Relaxed structures: Ni

In pure Ni, one Ni atom in 27 was replaced by Mn, Zn or Au. All runs used one cell of 27 atoms, in which the atoms and the lattice relaxed.

Mn substituting for Ni in Ni (Fm-3m), 1 in 27, spin-polarized, relaxed in PBEsol (VASP):
{"group": "Fm-3m", "cell": {"a": 10.408}, "sites": [["Mn", "4a", 0, 0, 0], ["Ni", "24e", 0, 0, 0.3332], ["Ni", "32f", 0.1667, 0.1667, 0.3333], ["Ni", "48h", 0, 0.1667, 0.1667]]}

Au substituting for Ni in Ni (Fm-3m), 1 in 27, spin-polarized, relaxed in PBEsol (VASP):
{"group": "Fm-3m", "cell": {"a": 10.475}, "sites": [["Au", "4a", 0, 0, 0], ["Ni", "24e", 0, 0, 0.3337], ["Ni", "32f", 0.1667, 0.1667, 0.3333], ["Ni", "48h", 0, 0.1703, 0.1703]]}
